Sn4Si3Ge5 (Cm)

This crystal was derived from SnSi2 (Cm; itself made from Si by substitution) by replacing 62.5% of the Si by Ge in an ordered pattern.

PBEsol: plane-wave DFT (GPAW), gave the structure
PET-MAD-S 1.6: machine-learned potential, relaxed for itself

Computing times, on virtual CPUs of a shared server
Method | k-points | One run
PBEsol (GPAW) | 7×4×7 | 8.5 min on 8 CPUs
r2SCAN (VASP) | 7×4×7 | not given
PET-MAD-S 1.6 | n/a | under 1 s on 1 CPU
One run is the wall time to compute the 12-atom cell from scratch, at fixed geometry with those k-points, plus any analysis of its bands, orbitals and charges, which differs between methods.

The density of states is a broadened average over interpolated bands, and can be 20% or more from the value at the Fermi level itself.

Monoclinic, Cm (No. 8), with a = 18.185 Å, b = 4.175 Å, c = 8.359 Å, β = 103.4°
Si 2a (0.8420, 0, 0.922), 2a (0.1634, 0, 0.571), 2a (0.4985, 0, 0.251)
Ge 2a (0.5864, 0, 0.526), 2a (0.9154, 0, 0.717), 2a (0.9216, 0, 0.205), 2a (0.2454, 0, 0.385), 2a (0.5758, 0, 0.054)
Sn 2a (0.2543, 0, 0.866), 2a (0.5022, 0, 0.747), 2a (0.8325, 0, 0.417), 2a (0.1624, 0, 0.090)

At 0 K, PET-MAD-S 1.6 finds no imaginary vibration in a supercell of 24 atoms. In PBEsol it is unstable against its elements.

Property | PBEsol | PET-MAD-S 1.6
Formation energy (eV/atom) | 0.078 | 0.079
Volume per atom (Å³) | 25.72 | 25.99
Bulk modulus (GPa) | n/a | 58
Density of states within 0.4 eV of E_F (states/eV per atom) | 0.08 | n/a

It has no band gap in PBEsol.